Relaxed structures: La3Cd2

In La3Cd2, every Cd atom was replaced by Ga, In or Hg. Each began in the structure of La3Cd2, and the atoms and the lattice relaxed within its symmetry.

La3Cd2 (I4/mmm), relaxed in PBEsol (our DFT code):
{"group": "I4/mmm", "cell": {"a": 3.837, "c": 19.968}, "sites": [["Cd", "4e", 0, 0, 0.3992], ["La", "2a", 0, 0, 0], ["La", "4e", 0, 0, 0.1934]]}

La3Cd2 (I4/mmm), relaxed in AM05 (VASP):
{"group": "I4/mmm", "cell": {"a": 3.855, "c": 20.057}, "sites": [["Cd", "4e", 0, 0, 0.4002], ["La", "2a", 0, 0, 0], ["La", "4e", 0, 0, 0.1921]]}

La3Cd2 (I4/mmm), relaxed in r2SCAN+SOC (our DFT code):
{"group": "I4/mmm", "cell": {"a": 3.949, "c": 20.208}, "sites": [["Cd", "4e", 0, 0, 0.4011], ["La", "2a", 0, 0, 0], ["La", "4e", 0, 0, 0.1896]]}

La3Cd2 (I4/mmm), relaxed in MS0 (VASP):
{"group": "I4/mmm", "cell": {"a": 3.914, "c": 20.076}, "sites": [["Cd", "4e", 0, 0, 0.3999], ["La", "2a", 0, 0, 0], ["La", "4e", 0, 0, 0.1909]]}

La3Cd2 (I4/mmm), relaxed in HSE06 (our DFT code):
{"group": "I4/mmm", "cell": {"a": 3.98, "c": 20.399}, "sites": [["Cd", "4e", 0, 0, 0.4039], ["La", "2a", 0, 0, 0], ["La", "4e", 0, 0, 0.1861]]}

La3Cd2 (I4/mmm), relaxed in HSEsol (our DFT code):
{"group": "I4/mmm", "cell": {"a": 3.925, "c": 19.976}, "sites": [["Cd", "4e", 0, 0, 0.4027], ["La", "2a", 0, 0, 0], ["La", "4e", 0, 0, 0.1875]]}

La3Ga2 (I4/mmm), relaxed in AM05 (VASP):
{"group": "I4/mmm", "cell": {"a": 3.795, "c": 18.704}, "sites": [["Ga", "4e", 0, 0, 0.4009], ["La", "2a", 0, 0, 0], ["La", "4e", 0, 0, 0.1873]]}

La3Ga2 (I4/mmm), relaxed in r2SCAN+SOC (our DFT code):
{"group": "I4/mmm", "cell": {"a": 3.859, "c": 19.055}, "sites": [["Ga", "4e", 0, 0, 0.3999], ["La", "2a", 0, 0, 0], ["La", "4e", 0, 0, 0.1869]]}

La3Ga2 (I4/mmm), relaxed in MS0 (VASP):
{"group": "I4/mmm", "cell": {"a": 3.799, "c": 19.033}, "sites": [["Ga", "4e", 0, 0, 0.4004], ["La", "2a", 0, 0, 0], ["La", "4e", 0, 0, 0.1872]]}

La3In2 (I4/mmm), relaxed in PBEsol (our DFT code):
{"group": "I4/mmm", "cell": {"a": 3.982, "c": 18.965}, "sites": [["In", "4e", 0, 0, 0.3984], ["La", "2a", 0, 0, 0], ["La", "4e", 0, 0, 0.1933]]}

La3In2 (I4/mmm), relaxed in AM05 (VASP):
{"group": "I4/mmm", "cell": {"a": 3.97, "c": 19.28}, "sites": [["In", "4e", 0, 0, 0.3991], ["La", "2a", 0, 0, 0], ["La", "4e", 0, 0, 0.1928]]}

La3In2 (I4/mmm), relaxed in r2SCAN+SOC (our DFT code):
{"group": "I4/mmm", "cell": {"a": 4.028, "c": 19.698}, "sites": [["In", "4e", 0, 0, 0.3983], ["La", "2a", 0, 0, 0], ["La", "4e", 0, 0, 0.1925]]}

La3In2 (I4/mmm), relaxed in MS0 (VASP):
{"group": "I4/mmm", "cell": {"a": 4.043, "c": 18.979}, "sites": [["In", "4e", 0, 0, 0.3978], ["La", "2a", 0, 0, 0], ["La", "4e", 0, 0, 0.1929]]}

La3In2 (I4/mmm), relaxed in HSE06 (our DFT code):
{"group": "I4/mmm", "cell": {"a": 4.021, "c": 20.119}, "sites": [["In", "4e", 0, 0, 0.4012], ["La", "2a", 0, 0, 0], ["La", "4e", 0, 0, 0.1891]]}

La3In2 (I4/mmm), relaxed in HSEsol (our DFT code):
{"group": "I4/mmm", "cell": {"a": 3.998, "c": 19.443}, "sites": [["In", "4e", 0, 0, 0.4001], ["La", "2a", 0, 0, 0], ["La", "4e", 0, 0, 0.1901]]}

La3Hg2 (I4/mmm), relaxed in PBEsol (our DFT code):
{"group": "I4/mmm", "cell": {"a": 3.832, "c": 19.61}, "sites": [["Hg", "4e", 0, 0, 0.397], ["La", "2a", 0, 0, 0], ["La", "4e", 0, 0, 0.1936]]}

La3Hg2 (I4/mmm), relaxed in AM05 (VASP):
{"group": "I4/mmm", "cell": {"a": 3.849, "c": 19.716}, "sites": [["Hg", "4e", 0, 0, 0.3979], ["La", "2a", 0, 0, 0], ["La", "4e", 0, 0, 0.1922]]}

La3Hg2 (I4/mmm), relaxed in r2SCAN+SOC (our DFT code):
{"group": "I4/mmm", "cell": {"a": 3.925, "c": 19.748}, "sites": [["Hg", "4e", 0, 0, 0.3976], ["La", "2a", 0, 0, 0], ["La", "4e", 0, 0, 0.19]]}

La3Hg2 (I4/mmm), relaxed in MS0 (VASP):
{"group": "I4/mmm", "cell": {"a": 3.902, "c": 19.615}, "sites": [["Hg", "4e", 0, 0, 0.3968], ["La", "2a", 0, 0, 0], ["La", "4e", 0, 0, 0.1911]]}

La3Hg2 (I4/mmm), relaxed in HSE06 (our DFT code):
{"group": "I4/mmm", "cell": {"a": 3.957, "c": 20.16}, "sites": [["Hg", "4e", 0, 0, 0.4016], ["La", "2a", 0, 0, 0], ["La", "4e", 0, 0, 0.1856]]}

La3Hg2 (I4/mmm), relaxed in HSEsol (our DFT code):
{"group": "I4/mmm", "cell": {"a": 3.907, "c": 19.706}, "sites": [["Hg", "4e", 0, 0, 0.4001], ["La", "2a", 0, 0, 0], ["La", "4e", 0, 0, 0.1873]]}

La3Ga2 (I4/mmm), held on the lattice of La3Cd2, relaxed in r2SCAN (our DFT code):
{"group": "I4/mmm", "cell": {"a": 3.945, "c": 20.259}, "sites": [["Ga", "4e", 0, 0, 0.4105], ["La", "2a", 0, 0, 0], ["La", "4e", 0, 0, 0.172]]}

La3Ga2 (I4/mmm), held on the lattice of La3Cd2, relaxed in PBEsol (our DFT code):
{"group": "I4/mmm", "cell": {"a": 3.834, "c": 20.007}, "sites": [["Ga", "4e", 0, 0, 0.4048], ["La", "2a", 0, 0, 0], ["La", "4e", 0, 0, 0.1811]]}

La3Ga2 (I4/mmm), held on the lattice of La3Cd2, relaxed in AM05 (VASP):
{"group": "I4/mmm", "cell": {"a": 3.856, "c": 20.044}, "sites": [["Ga", "4e", 0, 0, 0.4065], ["La", "2a", 0, 0, 0], ["La", "4e", 0, 0, 0.1789]]}

La3Ga2 (I4/mmm), held on the lattice of La3Cd2, relaxed in r2SCAN+SOC (our DFT code):
{"group": "I4/mmm", "cell": {"a": 3.948, "c": 20.207}, "sites": [["Ga", "4e", 0, 0, 0.41], ["La", "2a", 0, 0, 0], ["La", "4e", 0, 0, 0.1726]]}

La3Ga2 (I4/mmm), held on the lattice of La3Cd2, relaxed in MS0 (VASP):
{"group": "I4/mmm", "cell": {"a": 3.916, "c": 20.054}, "sites": [["Ga", "4e", 0, 0, 0.4163], ["La", "2a", 0, 0, 0], ["La", "4e", 0, 0, 0.1687]]}

La3Ga2 (I4/mmm), held on the lattice of La3Cd2, relaxed in HSE06 (our DFT code):
{"group": "I4/mmm", "cell": {"a": 3.982, "c": 20.42}, "sites": [["Ga", "4e", 0, 0, 0.4125], ["La", "2a", 0, 0, 0], ["La", "4e", 0, 0, 0.1719]]}

La3Ga2 (I4/mmm), held on the lattice of La3Cd2, relaxed in HSEsol (our DFT code):
{"group": "I4/mmm", "cell": {"a": 3.924, "c": 19.96}, "sites": [["Ga", "4e", 0, 0, 0.4094], ["La", "2a", 0, 0, 0], ["La", "4e", 0, 0, 0.1751]]}
